Monoclinic Ni3Zn2Pt from first principles

This crystal was derived from NiZn (P4/mmm) by replacing 33.3% of the Zn by Pt in an ordered pattern.

The geometry is from PBE (VASP, 450 eV cutoff) under symmetry constraints. Values from the machine-learned potential PET-OMat-S follow a separate relaxation.

Computing times, on virtual CPUs of a shared server
Method | k-points | One run
PBE (VASP) | 11×11×8 | 1.8 min on 2 CPUs
PET-OMat-S | n/a | under 1 s on 1 CPU
One run is the wall time to compute the 6-atom cell from scratch, at fixed geometry with those k-points, plus any analysis of its bands, orbitals and charges, which differs between methods.

The properties listed below are for a state with no moment on Ni. The plasma energy is the unscreened one, from the bands' slopes on the Fermi surface, which was sampled on a fine grid of its own, and not on the k-mesh. It is not the plasmon's energy, which is shifted by transitions between bands. Among metals that have been measured, Drude fits to optical data mostly come within 10% of such values for simple and noble metals. They are up to about 40% lower for transition metals and their compounds, and lower still for strongly correlated ones. The mean over directions is a root mean square. Spin-orbit coupling can matter with Pt: in tests on metals with 5d elements, it lowered the plasma energy by 5% typically and 17% at most. The product ρλ of resistivity and mean free path follows from the Fermi surface alone, which was sampled on a fine grid of its own, and not on the k-mesh. It assumes one mean free path λ for all electrons, and gives neither ρ nor λ by itself. The smaller it is, the less resistivity a thin film's or wire's surfaces add. As a guide to real films it is rough: among metals that have been measured, fits to resistivity against thickness match it for some, and are larger for most, at times tenfold. The mean over directions is a harmonic one. Spin-orbit coupling can matter with Pt: in tests on W and Pt, it raised ρλ by 10 to 25%.

Formation energy (eV/atom): PBE gives −0.227, PET-OMat-S gives −0.228
Volume per atom (Å³): PBE gives 12.59, PET-OMat-S gives 12.52
Drude plasma energy (mean over directions), in eV: PBE gives 3.26
Resistivity times mean free path, ρλ (mean over directions), in 10⁻¹⁶ Ω m²: PBE gives 12.18

It has no band gap in PBE, and the states at the Fermi level are mainly Ni d.

At 0 K, PET-OMat-S finds no imaginary vibration in a supercell of 48 atoms. Its PBE energy of mixing from NiZn and NiPt in the P4/mmm structure is −27 meV/atom.

The crystal is monoclinic, C2/m (No. 12), with a = 7.982 Å, b = 3.772 Å, c = 5.185 Å, β = 104.5°. Its sites are Ni 4i (0.168, 0, 0.327), 2b (0, 1/2, 0); Pt 2d (0, 1/2, 1/2); Zn 4i (0.165, 0, 0.830).